Relaxed structures: OF2

Hydrostatic pressure was applied to OF2. The atoms and the lattice relaxed at each pressure.

OF2 (Pnma), at 2 GPa, relaxed in r2SCAN+D3(BJ) (VASP) (doubtful):
{"group": "Pnma", "cell": {"a": 9.335, "b": 2.939, "c": 5.084}, "sites": [["F", "4c", 0.0455, 0.25, 0.311], ["F", "4c", 0.2334, 0.75, 0.6482], ["O", "4c", 0.1213, 0.25, 0.0695]]}

OF2 (Pnma), at 2 GPa, relaxed in rev-vdW-DF2 (VASP) (doubtful: the pseudopotential, basis or grid may have caused an error):
{"group": "Pnma", "cell": {"a": 9.453, "b": 2.971, "c": 5.156}, "sites": [["F", "4c", 0.0458, 0.25, 0.3108], ["F", "4c", 0.2322, 0.75, 0.6498], ["O", "4c", 0.1227, 0.25, 0.071]]}

OF2 (Pnma), at 4 GPa, relaxed in r2SCAN+D3(BJ) (VASP) (doubtful):
{"group": "Pnma", "cell": {"a": 9.194, "b": 2.856, "c": 4.961}, "sites": [["F", "4c", 0.0452, 0.25, 0.3117], ["F", "4c", 0.2312, 0.75, 0.6435], ["O", "4c", 0.1213, 0.25, 0.0638]]}

OF2 (Pnma), at 4 GPa, relaxed in rev-vdW-DF2 (VASP) (doubtful: the pseudopotential, basis or grid may have caused an error):
{"group": "Pnma", "cell": {"a": 9.302, "b": 2.882, "c": 5.012}, "sites": [["F", "4c", 0.0453, 0.25, 0.3116], ["F", "4c", 0.23, 0.75, 0.6448], ["O", "4c", 0.1227, 0.25, 0.0645]]}

OF2 (Pnma), at 6 GPa, relaxed in r2SCAN+D3(BJ) (VASP) (doubtful):
{"group": "Pnma", "cell": {"a": 9.096, "b": 2.799, "c": 4.875}, "sites": [["F", "4c", 0.0448, 0.25, 0.3123], ["F", "4c", 0.2297, 0.75, 0.6407], ["O", "4c", 0.1214, 0.25, 0.0598]]}

OF2 (Pnma), at 6 GPa, relaxed in rev-vdW-DF2 (VASP) (doubtful: the pseudopotential, basis or grid may have caused an error):
{"group": "Pnma", "cell": {"a": 9.198, "b": 2.821, "c": 4.912}, "sites": [["F", "4c", 0.0448, 0.25, 0.3121], ["F", "4c", 0.2285, 0.75, 0.6417], ["O", "4c", 0.1227, 0.25, 0.0598]]}

OF2 (Pnma), at 8 GPa, relaxed in r2SCAN+D3(BJ) (VASP) (doubtful):
{"group": "Pnma", "cell": {"a": 9.02, "b": 2.755, "c": 4.805}, "sites": [["F", "4c", 0.0446, 0.25, 0.3127], ["F", "4c", 0.2285, 0.75, 0.6383], ["O", "4c", 0.1214, 0.25, 0.0565]]}

OF2 (Pnma), at 8 GPa, relaxed in rev-vdW-DF2 (VASP) (doubtful: the pseudopotential, basis or grid may have caused an error):
{"group": "Pnma", "cell": {"a": 9.117, "b": 2.775, "c": 4.835}, "sites": [["F", "4c", 0.0445, 0.25, 0.3125], ["F", "4c", 0.2273, 0.75, 0.6388], ["O", "4c", 0.1226, 0.25, 0.0561]]}
